Relaxed structures: Gd2B3C2

A uniaxial stress strained Gd2B3C2 along [001]. Positive strain is tensile. The atoms and the rest of the lattice relaxed, so that the only stress is the imposed one.

Gd2B3C2 (Cmmm), spin-polarized, relaxed in PBEsol (our DFT code):
{"group": "Cmmm", "cell": {"a": 3.383, "b": 13.646, "c": 3.665}, "sites": [["B", "2c", 0, 0.5, 0.5], ["B", "4j", 0, 0.2821, 0.5], ["C", "4j", 0, 0.3944, 0.5], ["Gd", "4i", 0, 0.1344, 0]]}

Gd2B3C2 (Cmmm), spin-polarized, relaxed in r2SCAN (VASP):
{"group": "Cmmm", "cell": {"a": 3.424, "b": 13.68, "c": 3.723}, "sites": [["B", "2c", 0, 0.5, 0.5], ["B", "4j", 0, 0.283, 0.5], ["C", "4j", 0, 0.3951, 0.5], ["Gd", "4i", 0, 0.1347, 0]]}

Gd2B3C2 (Cmmm), -0.75% uniaxial strain along [001], spin-polarized, relaxed in PBEsol (our DFT code):
{"group": "Cmmm", "cell": {"a": 3.395, "b": 13.65, "c": 3.638}, "sites": [["B", "2c", 0, 0.5, 0.5], ["B", "4j", 0, 0.2821, 0.5], ["C", "4j", 0, 0.3945, 0.5], ["Gd", "4i", 0, 0.1343, 0]]}

Gd2B3C2 (Cmmm), -0.75% uniaxial strain along [001], spin-polarized, relaxed in r2SCAN (VASP):
{"group": "Cmmm", "cell": {"a": 3.433, "b": 13.684, "c": 3.697}, "sites": [["B", "2c", 0, 0.5, 0.5], ["B", "4j", 0, 0.2829, 0.5], ["C", "4j", 0, 0.3952, 0.5], ["Gd", "4i", 0, 0.1346, 0]]}

Gd2B3C2 (Cmmm), +0.75% uniaxial strain along [001], spin-polarized, relaxed in PBEsol (our DFT code):
{"group": "Cmmm", "cell": {"a": 3.373, "b": 13.643, "c": 3.693}, "sites": [["B", "2c", 0, 0.5, 0.5], ["B", "4j", 0, 0.2821, 0.5], ["C", "4j", 0, 0.3944, 0.5], ["Gd", "4i", 0, 0.1345, 0]]}

Gd2B3C2 (Cmmm), +0.75% uniaxial strain along [001], spin-polarized, relaxed in r2SCAN (VASP):
{"group": "Cmmm", "cell": {"a": 3.413, "b": 13.674, "c": 3.753}, "sites": [["B", "2c", 0, 0.5, 0.5], ["B", "4j", 0, 0.283, 0.5], ["C", "4j", 0, 0.3951, 0.5], ["Gd", "4i", 0, 0.1347, 0]]}

Gd2B3C2 (Cmmm), +1.5% uniaxial strain along [001], spin-polarized, relaxed in PBEsol (our DFT code):
{"group": "Cmmm", "cell": {"a": 3.363, "b": 13.64, "c": 3.72}, "sites": [["B", "2c", 0, 0.5, 0.5], ["B", "4j", 0, 0.2821, 0.5], ["C", "4j", 0, 0.3944, 0.5], ["Gd", "4i", 0, 0.1346, 0]]}

Gd2B3C2 (Cmmm), +1.5% uniaxial strain along [001], spin-polarized, relaxed in r2SCAN (VASP):
{"group": "Cmmm", "cell": {"a": 3.403, "b": 13.67, "c": 3.781}, "sites": [["B", "2c", 0, 0.5, 0.5], ["B", "4j", 0, 0.283, 0.5], ["C", "4j", 0, 0.3951, 0.5], ["Gd", "4i", 0, 0.1347, 0]]}

Gd2B3C2 (Cmmm), +1.5% uniaxial strain along [001], other dimensions held, spin-polarized, relaxed in PBEsol (our DFT code):
{"group": "Cmmm", "cell": {"a": 3.384, "b": 13.646, "c": 3.72}, "sites": [["B", "2c", 0, 0.5, 0.5], ["B", "4j", 0, 0.2822, 0.5], ["C", "4j", 0, 0.3944, 0.5], ["Gd", "4i", 0, 0.1347, 0]]}

Gd2B3C2 (Cmmm), +1.5% uniaxial strain along [001], other dimensions held, spin-polarized, relaxed in r2SCAN (VASP):
{"group": "Cmmm", "cell": {"a": 3.423, "b": 13.679, "c": 3.781}, "sites": [["B", "2c", 0, 0.5, 0.5], ["B", "4j", 0, 0.2831, 0.5], ["C", "4j", 0, 0.3951, 0.5], ["Gd", "4i", 0, 0.1348, 0]]}
